Relaxed structures: GeSb2Te4

The crystal structure of GeSb2Te4 was changed from R-3m to R3m or I-4m2. The composition was held, and the atoms and the lattice relaxed within each structure's symmetry.

GeSb2Te4 (R-3m), relaxed in rev-vdW-DF2 (VASP):
{"group": "R-3m", "cell": {"a": 4.3, "c": 39.323}, "sites": [["Ge", "3a", 0, 0, 0], ["Sb", "6c", 0, 0, 0.1412], ["Te", "6c", 0, 0, 0.2917], ["Te", "6c", 0, 0, 0.4298]]}

GeSb2Te4 (I-4m2), unstable to distortion according to a learned potential, relaxed in rev-vdW-DF2 (VASP):
{"group": "I-4m2", "cell": {"a": 6.087, "c": 12.012}, "sites": [["Ge", "2a", 0, 0, 0], ["Sb", "2b", 0, 0, 0.5], ["Sb", "2d", 0, 0.5, 0.75], ["Te", "4e", 0, 0, 0.2458], ["Te", "4f", 0, 0.5, 0.0067]]}
